Relaxed structures: Ge2SbGaTe5

Hydrostatic pressure was applied to Ge2SbGaTe5. The atoms and the lattice relaxed at each pressure.

Ge2SbGaTe5 (P3m1), at 1 GPa, relaxed in rev-vdW-DF2 (Quantum ESPRESSO):
{"group": "P3m1", "cell": {"a": 4.169, "c": 16.526}, "sites": [["Ga", "1a", 0, 0, 0.6754], ["Ge", "1b", "1/3", "2/3", 0.8891], ["Ge", "1c", "2/3", "1/3", 0.0991], ["Sb", "1a", 0, 0, 0.3267], ["Te", "1a", 0, 0, 0.9945], ["Te", "1b", "1/3", "2/3", 0.2011], ["Te", "1b", "1/3", "2/3", 0.5912], ["Te", "1c", "2/3", "1/3", 0.4341], ["Te", "1c", "2/3", "1/3", 0.7888]]}

Ge2SbGaTe5 (P3m1), at 2 GPa, relaxed in rev-vdW-DF2 (Quantum ESPRESSO):
{"group": "P3m1", "cell": {"a": 4.145, "c": 16.39}, "sites": [["Ga", "1a", 0, 0, 0.6753], ["Ge", "1b", "1/3", "2/3", 0.8886], ["Ge", "1c", "2/3", "1/3", 0.0994], ["Sb", "1a", 0, 0, 0.3277], ["Te", "1a", 0, 0, 0.994], ["Te", "1b", "1/3", "2/3", 0.2015], ["Te", "1b", "1/3", "2/3", 0.5899], ["Te", "1c", "2/3", "1/3", 0.436], ["Te", "1c", "2/3", "1/3", 0.7876]]}

Ge2SbGaTe5 (P3m1), at 3 GPa, relaxed in rev-vdW-DF2 (Quantum ESPRESSO):
{"group": "P3m1", "cell": {"a": 4.122, "c": 16.281}, "sites": [["Ga", "1a", 0, 0, 0.6754], ["Ge", "1b", "1/3", "2/3", 0.8885], ["Ge", "1c", "2/3", "1/3", 0.0993], ["Sb", "1a", 0, 0, 0.3283], ["Te", "1a", 0, 0, 0.9936], ["Te", "1b", "1/3", "2/3", 0.2014], ["Te", "1b", "1/3", "2/3", 0.589], ["Te", "1c", "2/3", "1/3", 0.4375], ["Te", "1c", "2/3", "1/3", 0.7869]]}

Ge2SbGaTe5 (P3m1), at 4 GPa, relaxed in rev-vdW-DF2 (Quantum ESPRESSO):
{"group": "P3m1", "cell": {"a": 4.1, "c": 16.192}, "sites": [["Ga", "1a", 0, 0, 0.6756], ["Ge", "1b", "1/3", "2/3", 0.8884], ["Ge", "1c", "2/3", "1/3", 0.0994], ["Sb", "1a", 0, 0, 0.3286], ["Te", "1a", 0, 0, 0.9933], ["Te", "1b", "1/3", "2/3", 0.2014], ["Te", "1b", "1/3", "2/3", 0.5884], ["Te", "1c", "2/3", "1/3", 0.4385], ["Te", "1c", "2/3", "1/3", 0.7864]]}
